Relaxed structures: GaAs

Biaxial strain was applied to GaAs in the (110) plane. Positive strain is tensile. The atoms and the rest of the lattice relaxed, so that the only stress is the imposed one.

GaAs (F-43m), -1.5% biaxial strain in the (110) plane, relaxed in PBE (VASP):
{"group": "Imm2", "cell": {"a": 4.003, "b": 4.098, "c": 5.661}, "sites": [["As", "2b", 0, 0.5, 0.7516], ["Ga", "2a", 0, 0, 0.9984]]}

GaAs (F-43m), -0.75% biaxial strain in the (110) plane, relaxed in PBE (VASP):
{"group": "Imm2", "cell": {"a": 4.034, "b": 4.08, "c": 5.705}, "sites": [["As", "2b", 0, 0.5, 0.2492], ["Ga", "2a", 0, 0, 0.0008]]}

GaAs (F-43m), +0.75% biaxial strain in the (110) plane, relaxed in PBE (VASP):
{"group": "Imm2", "cell": {"a": 4.049, "b": 4.095, "c": 5.791}, "sites": [["As", "2b", 0, 0.5, 0.7507], ["Ga", "2a", 0, 0, 0.9993]]}

GaAs (F-43m), +1.5% biaxial strain in the (110) plane, relaxed in PBE (VASP):
{"group": "Imm2", "cell": {"a": 4.036, "b": 4.125, "c": 5.834}, "sites": [["As", "2b", 0, 0.5, 0.7513], ["Ga", "2a", 0, 0, 0.9987]]}

GaAs (F-43m), +1.5% biaxial strain in the (110) plane, other dimensions held, relaxed in PBE (VASP):
{"group": "Imm2", "cell": {"a": 4.064, "b": 4.125, "c": 5.834}, "sites": [["As", "2b", 0, 0.5, 0.7509], ["Ga", "2a", 0, 0, 0.9991]]}
